Relaxed structures: SnGeS2Se2

In a sheet of SnGeS2Se2, every Ge atom was replaced by Si, Ti or Hf. Each began in the structure of SnGeS2Se2, and the atoms and the in-plane lattice relaxed within its symmetry.

A sheet of SnSiS2Se2, held on the lattice of SnGeS2Se2, relaxed in PBE (GPAW):
6
Lattice="6.3473 0 0 0 3.6625 0 0 0 16.0416" pbc="T T F"
Se 1.955 0 6.565
Se 5.407 1.831 6.586
Si 6.334 0 8.083
Sn 3.18 1.831 8.102
S 0.907 1.831 9.421
S 4.433 0 9.481
